Hexagonal Sc3YN2 from first principles

This crystal was built from Sc3InN2 (P63/mmc) by replacing In by Y.

How was it computed?
VASP relaxed the cell in r2SCAN, with PBE PAW potentials (N, Sc_sv, Y_sv), a 520 eV cutoff, Gaussian smearing of 0.1 eV. A copy was also relaxed with PBEsol (VASP) and the machine-learned potential PET-OMat-S.

Computing times, on virtual CPUs of a shared Intel Xeon server
Method | k-points | One run
r2SCAN (VASP) | 11×11×2 | 5.6 min on 2 CPUs
PBEsol (VASP) | 11×11×2 | 2.9 min on 2 CPUs
TM (VASP) | 11×11×2 | 6.4 min on 2 CPUs
PET-OMat-S | n/a | under 1 s on 1 CPU
One run is the wall time to compute the 12-atom cell from scratch, at fixed geometry with those k-points, plus any analysis of its bands, orbitals and charges, which differs between methods.

The density of states is a broadened average over interpolated bands, and can be 20% or more from the value at the Fermi level itself.

Where are the atoms?
{"space_group": "P63/mmc (No. 194)", "abc_angstrom": [3.245, 3.245, 22.255], "angles": [90, 90, 120], "sites": [["N", "4f", 0.6667, 0.3333, 0.0599], ["Sc", "2a", 0, 0, 0], ["Sc", "4f", 0.3333, 0.6667, 0.1123], ["Y", "2b", 0, 0, 0.25]]}

What does the calculation predict?
Method | Formation energy (eV/atom) | Volume per atom (Å³) | Bulk modulus (GPa) | Density of states within 0.4 eV of E_F (states/eV per atom)
r2SCAN | −1.393 | 16.91 | n/a | 0.72
PBEsol | −1.358 | 16.37 | n/a | 0.71
PET-OMat-S | −1.274 | 16.95 | 89 | n/a

It has no band gap in r2SCAN, and the states at the Fermi level are mainly Sc d and Y d.

What is known of its stability?
At 0 K, PET-OMat-S finds no imaginary vibration in a supercell of 48 atoms.